Relaxed structures: SnGe3C2

Biaxial strain was applied to SnGe3C2 in the (0001) plane. Positive strain is tensile. The atoms and the rest of the lattice relaxed, so that the only stress is the imposed one.

SnGe3C2 (P3m1), relaxed in OFR2 (VASP):
{"group": "P3m1", "cell": {"a": 3.604, "c": 9.024}, "sites": [["C", "1b", "1/3", "2/3", 0.2388], ["C", "1c", "2/3", "1/3", 0.684], ["Ge", "1a", 0, 0, 0.3049], ["Ge", "1b", "1/3", "2/3", 0.0183], ["Ge", "1c", "2/3", "1/3", 0.9033], ["Sn", "1a", 0, 0, 0.6007]]}

SnGe3C2 (P3m1), relaxed in HSE06 (our DFT code):
{"group": "P3m1", "cell": {"a": 3.6, "c": 9.011}, "sites": [["C", "1b", "1/3", "2/3", 0.2384], ["C", "1c", "2/3", "1/3", 0.6835], ["Ge", "1a", 0, 0, 0.305], ["Ge", "1b", "1/3", "2/3", 0.018], ["Ge", "1c", "2/3", "1/3", 0.9029], ["Sn", "1a", 0, 0, 0.6022]]}

SnGe3C2 (P3m1), -1.6% biaxial strain in the (0001) plane, relaxed in r2SCAN (our DFT code):
{"group": "P3m1", "cell": {"a": 3.552, "c": 9.086}, "sites": [["C", "1b", "1/3", "2/3", 0.2378], ["C", "1c", "2/3", "1/3", 0.6853], ["Ge", "1a", 0, 0, 0.3052], ["Ge", "1b", "1/3", "2/3", 0.0194], ["Ge", "1c", "2/3", "1/3", 0.902], ["Sn", "1a", 0, 0, 0.6004]]}

SnGe3C2 (P3m1), -1.6% biaxial strain in the (0001) plane, relaxed in PBEsol (our DFT code):
{"group": "P3m1", "cell": {"a": 3.535, "c": 9.114}, "sites": [["C", "1b", "1/3", "2/3", 0.2389], ["C", "1c", "2/3", "1/3", 0.6848], ["Ge", "1a", 0, 0, 0.3055], ["Ge", "1b", "1/3", "2/3", 0.0218], ["Ge", "1c", "2/3", "1/3", 0.8999], ["Sn", "1a", 0, 0, 0.5991]]}

SnGe3C2 (P3m1), -1.6% biaxial strain in the (0001) plane, relaxed in OFR2 (VASP):
{"group": "P3m1", "cell": {"a": 3.547, "c": 9.073}, "sites": [["C", "1b", "1/3", "2/3", 0.2388], ["C", "1c", "2/3", "1/3", 0.6844], ["Ge", "1a", 0, 0, 0.306], ["Ge", "1b", "1/3", "2/3", 0.0196], ["Ge", "1c", "2/3", "1/3", 0.9017], ["Sn", "1a", 0, 0, 0.5996]]}

SnGe3C2 (P3m1), -1.6% biaxial strain in the (0001) plane, relaxed in HSE06 (our DFT code):
{"group": "P3m1", "cell": {"a": 3.543, "c": 9.079}, "sites": [["C", "1b", "1/3", "2/3", 0.2386], ["C", "1c", "2/3", "1/3", 0.6843], ["Ge", "1a", 0, 0, 0.3054], ["Ge", "1b", "1/3", "2/3", 0.0202], ["Ge", "1c", "2/3", "1/3", 0.901], ["Sn", "1a", 0, 0, 0.6005]]}

SnGe3C2 (P3m1), -0.8% biaxial strain in the (0001) plane, relaxed in r2SCAN (our DFT code):
{"group": "P3m1", "cell": {"a": 3.581, "c": 9.058}, "sites": [["C", "1b", "1/3", "2/3", 0.2379], ["C", "1c", "2/3", "1/3", 0.6849], ["Ge", "1a", 0, 0, 0.3048], ["Ge", "1b", "1/3", "2/3", 0.0188], ["Ge", "1c", "2/3", "1/3", 0.9026], ["Sn", "1a", 0, 0, 0.6009]]}

SnGe3C2 (P3m1), -0.8% biaxial strain in the (0001) plane, relaxed in PBEsol (our DFT code):
{"group": "P3m1", "cell": {"a": 3.564, "c": 9.07}, "sites": [["C", "1b", "1/3", "2/3", 0.239], ["C", "1c", "2/3", "1/3", 0.6843], ["Ge", "1a", 0, 0, 0.305], ["Ge", "1b", "1/3", "2/3", 0.0206], ["Ge", "1c", "2/3", "1/3", 0.9011], ["Sn", "1a", 0, 0, 0.5999]]}

SnGe3C2 (P3m1), -0.8% biaxial strain in the (0001) plane, relaxed in OFR2 (VASP):
{"group": "P3m1", "cell": {"a": 3.575, "c": 9.044}, "sites": [["C", "1b", "1/3", "2/3", 0.2391], ["C", "1c", "2/3", "1/3", 0.6839], ["Ge", "1a", 0, 0, 0.3057], ["Ge", "1b", "1/3", "2/3", 0.0189], ["Ge", "1c", "2/3", "1/3", 0.9024], ["Sn", "1a", 0, 0, 0.6]]}

SnGe3C2 (P3m1), -0.8% biaxial strain in the (0001) plane, relaxed in HSE06 (our DFT code):
{"group": "P3m1", "cell": {"a": 3.571, "c": 9.04}, "sites": [["C", "1b", "1/3", "2/3", 0.2385], ["C", "1c", "2/3", "1/3", 0.6839], ["Ge", "1a", 0, 0, 0.3051], ["Ge", "1b", "1/3", "2/3", 0.0189], ["Ge", "1c", "2/3", "1/3", 0.9022], ["Sn", "1a", 0, 0, 0.6015]]}

SnGe3C2 (P3m1), +0.8% biaxial strain in the (0001) plane, relaxed in r2SCAN (our DFT code):
{"group": "P3m1", "cell": {"a": 3.638, "c": 9.004}, "sites": [["C", "1b", "1/3", "2/3", 0.2381], ["C", "1c", "2/3", "1/3", 0.6842], ["Ge", "1a", 0, 0, 0.3043], ["Ge", "1b", "1/3", "2/3", 0.0176], ["Ge", "1c", "2/3", "1/3", 0.9039], ["Sn", "1a", 0, 0, 0.602]]}

SnGe3C2 (P3m1), +0.8% biaxial strain in the (0001) plane, relaxed in PBEsol (our DFT code):
{"group": "P3m1", "cell": {"a": 3.622, "c": 9.006}, "sites": [["C", "1b", "1/3", "2/3", 0.2392], ["C", "1c", "2/3", "1/3", 0.6836], ["Ge", "1a", 0, 0, 0.3043], ["Ge", "1b", "1/3", "2/3", 0.0191], ["Ge", "1c", "2/3", "1/3", 0.9027], ["Sn", "1a", 0, 0, 0.6012]]}

SnGe3C2 (P3m1), +0.8% biaxial strain in the (0001) plane, relaxed in OFR2 (VASP):
{"group": "P3m1", "cell": {"a": 3.633, "c": 9.0}, "sites": [["C", "1b", "1/3", "2/3", 0.2389], ["C", "1c", "2/3", "1/3", 0.6837], ["Ge", "1a", 0, 0, 0.3046], ["Ge", "1b", "1/3", "2/3", 0.0177], ["Ge", "1c", "2/3", "1/3", 0.9039], ["Sn", "1a", 0, 0, 0.6012]]}

SnGe3C2 (P3m1), +0.8% biaxial strain in the (0001) plane, relaxed in HSE06 (our DFT code):
{"group": "P3m1", "cell": {"a": 3.629, "c": 8.986}, "sites": [["C", "1b", "1/3", "2/3", 0.2384], ["C", "1c", "2/3", "1/3", 0.6832], ["Ge", "1a", 0, 0, 0.3049], ["Ge", "1b", "1/3", "2/3", 0.0173], ["Ge", "1c", "2/3", "1/3", 0.9036], ["Sn", "1a", 0, 0, 0.6028]]}

SnGe3C2 (P3m1), +1.6% biaxial strain in the (0001) plane, relaxed in r2SCAN (our DFT code):
{"group": "P3m1", "cell": {"a": 3.667, "c": 8.98}, "sites": [["C", "1b", "1/3", "2/3", 0.2381], ["C", "1c", "2/3", "1/3", 0.6839], ["Ge", "1a", 0, 0, 0.3041], ["Ge", "1b", "1/3", "2/3", 0.0169], ["Ge", "1c", "2/3", "1/3", 0.9045], ["Sn", "1a", 0, 0, 0.6025]]}

SnGe3C2 (P3m1), +1.6% biaxial strain in the (0001) plane, relaxed in PBEsol (our DFT code):
{"group": "P3m1", "cell": {"a": 3.65, "c": 8.979}, "sites": [["C", "1b", "1/3", "2/3", 0.2392], ["C", "1c", "2/3", "1/3", 0.6833], ["Ge", "1a", 0, 0, 0.304], ["Ge", "1b", "1/3", "2/3", 0.0184], ["Ge", "1c", "2/3", "1/3", 0.9033], ["Sn", "1a", 0, 0, 0.6018]]}

SnGe3C2 (P3m1), +1.6% biaxial strain in the (0001) plane, relaxed in OFR2 (VASP):
{"group": "P3m1", "cell": {"a": 3.662, "c": 8.98}, "sites": [["C", "1b", "1/3", "2/3", 0.2389], ["C", "1c", "2/3", "1/3", 0.6834], ["Ge", "1a", 0, 0, 0.3044], ["Ge", "1b", "1/3", "2/3", 0.0171], ["Ge", "1c", "2/3", "1/3", 0.9045], ["Sn", "1a", 0, 0, 0.6017]]}

SnGe3C2 (P3m1), +1.6% biaxial strain in the (0001) plane, relaxed in HSE06 (our DFT code):
{"group": "P3m1", "cell": {"a": 3.658, "c": 8.963}, "sites": [["C", "1b", "1/3", "2/3", 0.2383], ["C", "1c", "2/3", "1/3", 0.6828], ["Ge", "1a", 0, 0, 0.3048], ["Ge", "1b", "1/3", "2/3", 0.0166], ["Ge", "1c", "2/3", "1/3", 0.9041], ["Sn", "1a", 0, 0, 0.6033]]}

SnGe3C2 (P3m1), +1.6% biaxial strain in the (0001) plane, other dimensions held, relaxed in r2SCAN (our DFT code):
{"group": "P3m1", "cell": {"a": 3.667, "c": 9.03}, "sites": [["C", "1b", "1/3", "2/3", 0.2375], ["C", "1c", "2/3", "1/3", 0.6845], ["Ge", "1a", 0, 0, 0.304], ["Ge", "1b", "1/3", "2/3", 0.0171], ["Ge", "1c", "2/3", "1/3", 0.9043], ["Sn", "1a", 0, 0, 0.6026]]}

SnGe3C2 (P3m1), +1.6% biaxial strain in the (0001) plane, other dimensions held, relaxed in PBEsol (our DFT code):
{"group": "P3m1", "cell": {"a": 3.65, "c": 9.036}, "sites": [["C", "1b", "1/3", "2/3", 0.2386], ["C", "1c", "2/3", "1/3", 0.6839], ["Ge", "1a", 0, 0, 0.304], ["Ge", "1b", "1/3", "2/3", 0.0186], ["Ge", "1c", "2/3", "1/3", 0.9031], ["Sn", "1a", 0, 0, 0.6019]]}

SnGe3C2 (P3m1), +1.6% biaxial strain in the (0001) plane, other dimensions held, relaxed in OFR2 (VASP):
{"group": "P3m1", "cell": {"a": 3.662, "c": 9.024}, "sites": [["C", "1b", "1/3", "2/3", 0.2384], ["C", "1c", "2/3", "1/3", 0.6838], ["Ge", "1a", 0, 0, 0.3044], ["Ge", "1b", "1/3", "2/3", 0.0172], ["Ge", "1c", "2/3", "1/3", 0.9043], ["Sn", "1a", 0, 0, 0.6018]]}

SnGe3C2 (P3m1), +1.6% biaxial strain in the (0001) plane, other dimensions held, relaxed in HSE06 (our DFT code):
{"group": "P3m1", "cell": {"a": 3.658, "c": 9.009}, "sites": [["C", "1b", "1/3", "2/3", 0.2379], ["C", "1c", "2/3", "1/3", 0.6833], ["Ge", "1a", 0, 0, 0.3047], ["Ge", "1b", "1/3", "2/3", 0.0168], ["Ge", "1c", "2/3", "1/3", 0.904], ["Sn", "1a", 0, 0, 0.6034]]}
